Relaxed structures: Mg2Pb2SnSe5

In Mg2Pb2SnSe5 at 4 GPa, every Mg atom was replaced by Zn, Cd or Hg. Each began in the structure of Mg2Pb2SnSe5, and the atoms and the lattice relaxed at 4 GPa within its symmetry.

Zn2Pb2SnSe5 (I4/mmm), at 4 GPa, relaxed in r2SCAN (VASP):
{"group": "I4/mmm", "cell": {"a": 4.09, "c": 28.103}, "sites": [["Pb", "4e", 0, 0, 0.199], ["Se", "2b", 0, 0, 0.5], ["Se", "4e", 0, 0, 0.0973], ["Se", "4e", 0, 0, 0.3187], ["Sn", "2a", 0, 0, 0], ["Zn", "4e", 0, 0, 0.4062]]}

Zn2Pb2SnSe5 (I4/mmm), at 4 GPa, relaxed in PBEsol (VASP):
{"group": "I4/mmm", "cell": {"a": 4.036, "c": 27.857}, "sites": [["Pb", "4e", 0, 0, 0.2012], ["Se", "2b", 0, 0, 0.5], ["Se", "4e", 0, 0, 0.0977], ["Se", "4e", 0, 0, 0.3179], ["Sn", "2a", 0, 0, 0], ["Zn", "4e", 0, 0, 0.4062]]}

Cd2Pb2SnSe5 (I4/mmm), at 4 GPa, relaxed in r2SCAN (VASP):
{"group": "I4/mmm", "cell": {"a": 4.152, "c": 28.932}, "sites": [["Cd", "4e", 0, 0, 0.4028], ["Pb", "4e", 0, 0, 0.1988], ["Se", "2b", 0, 0, 0.5], ["Se", "4e", 0, 0, 0.0982], ["Se", "4e", 0, 0, 0.308], ["Sn", "2a", 0, 0, 0]]}

Cd2Pb2SnSe5 (I4/mmm), at 4 GPa, relaxed in PBEsol (VASP):
{"group": "I4/mmm", "cell": {"a": 4.106, "c": 28.632}, "sites": [["Cd", "4e", 0, 0, 0.4025], ["Pb", "4e", 0, 0, 0.1994], ["Se", "2b", 0, 0, 0.5], ["Se", "4e", 0, 0, 0.0982], ["Se", "4e", 0, 0, 0.3069], ["Sn", "2a", 0, 0, 0]]}

Hg2Pb2SnSe5 (I4/mmm), at 4 GPa, relaxed in r2SCAN (VASP):
{"group": "I4/mmm", "cell": {"a": 4.15, "c": 29.099}, "sites": [["Hg", "4e", 0, 0, 0.4015], ["Pb", "4e", 0, 0, 0.1982], ["Se", "2b", 0, 0, 0.5], ["Se", "4e", 0, 0, 0.0972], ["Se", "4e", 0, 0, 0.3023], ["Sn", "2a", 0, 0, 0]]}

Hg2Pb2SnSe5 (I4/mmm), at 4 GPa, relaxed in PBEsol (VASP):
{"group": "I4/mmm", "cell": {"a": 4.105, "c": 28.783}, "sites": [["Hg", "4e", 0, 0, 0.4016], ["Pb", "4e", 0, 0, 0.1987], ["Se", "2b", 0, 0, 0.5], ["Se", "4e", 0, 0, 0.0975], ["Se", "4e", 0, 0, 0.3026], ["Sn", "2a", 0, 0, 0]]}
